Relaxed structures: HfTiSi2

Films of HfTiSi2 with (100) faces were cut to different thicknesses. Each has the bulk's composition, and bare surfaces. Indices refer to the conventional cell of the ordered crystal (Pmn21). The in-plane lattice was held at the bulk's, and all atoms relaxed.

The (100) surface of HfTiSi2 (Pmn21), 3.7 Å film, relaxed in PBE (CP2K):
8
Lattice="6.7212 0 0 0 5.1489 0 0 0 14.8433" pbc="T T F"
Si 1.866 0.529 6.345
Si 5.332 2.064 6.355
Hf 2.861 3.169 6.611
Ti 6.244 4.536 6.759
Ti 0.477 1.962 8.085
Hf 3.86 0.595 8.233
Si 4.855 3.103 8.499
Si 1.389 4.638 8.488

The (100) surface of HfTiSi2 (Pmn21), 5.5 Å film, relaxed in PBE (CP2K):
12
Lattice="6.7212 0 0 0 5.1489 0 0 0 16.6866" pbc="T T F"
Si 1.882 0.558 6.366
Si 5.392 2.027 6.381
Hf 2.857 3.137 6.602
Ti 6.228 4.578 6.687
Hf 3.874 0.623 8.343
Ti 0.496 1.959 8.343
Si 4.817 3.276 8.343
Si 1.367 4.436 8.343
Ti 6.228 4.578 10
Hf 2.857 3.137 10.084
Si 1.882 0.558 10.321
Si 5.392 2.027 10.306
